Relaxed structures: HfTiO4

The amount of N in HfTiO4 was varied, by putting it in place of one O atom (next to 3 Hf) in cells of 24 and 12 atoms. In each cell the atoms and the lattice relaxed.

HfTiO4 (Pmma), relaxed in PBE (Quantum ESPRESSO):
{"group": "Pmma", "cell": {"a": 3.929, "b": 3.911, "c": 10.156}, "sites": [["Hf", "2e", 0.25, 0, 0.1352], ["O", "2e", 0.25, 0, 0.348], ["O", "2e", 0.25, 0, 0.9213], ["O", "2f", 0.25, 0.5, 0.1898], ["O", "2f", 0.25, 0.5, 0.5788], ["Ti", "2f", 0.25, 0.5, 0.3869]]}

N substituting for O (next to 3 Hf) in HfTiO4 (Pmma), 6.25% N, spin-polarized, relaxed in PBE (Quantum ESPRESSO):
24
Lattice="-3.9662 3.9041 0 3.9662 3.9041 0 0 -3.9041 -10.1775" pbc="T T T"
O 2.975 0 -9.423
N -0.992 0 -9.305
Hf -3.025 0 -8.784
Hf 1.042 0 -8.784
O 0.992 -1.952 -8.245
O 0.992 1.952 -8.245
O 1.04 0 -6.618
O 0.943 3.904 -6.618
Ti -2.975 1.952 -6.215
Ti 0.992 1.952 -6.215
O -0.992 1.924 -5.889
O 2.975 1.98 -5.889
O -2.975 1.952 -4.29
O 0.992 1.952 -4.29
Ti 2.975 1.946 -3.949
Ti -0.992 1.958 -3.949
O -0.992 0 -3.555
O -0.992 3.904 -3.575
O -0.992 1.959 -1.945
O -0.992 5.849 -1.945
Hf -0.992 3.904 -1.366
Hf 2.975 3.904 -1.395
O -2.98 3.904 -0.819
O 0.997 3.904 -0.819

N substituting for O (next to 3 Hf) in HfTiO4 (Pmma), 12.5% N, spin-polarized, relaxed in PBE (Quantum ESPRESSO):
12
Lattice="0 -3.9098 0 -3.958 0 0 0 0 -10.1956" pbc="T T T"
N -0.99 0 -9.394
Hf -2.969 0 -8.802
O -2.969 -1.955 -8.227
O -2.969 0 -6.631
Ti -2.969 -1.955 -6.244
O -0.99 -1.955 -5.894
O -2.969 -1.955 -4.292
Ti -0.99 -1.955 -3.96
O -0.99 0 -3.558
O -0.99 -1.955 -1.958
Hf -0.99 0 -1.392
O -2.969 0 -0.821
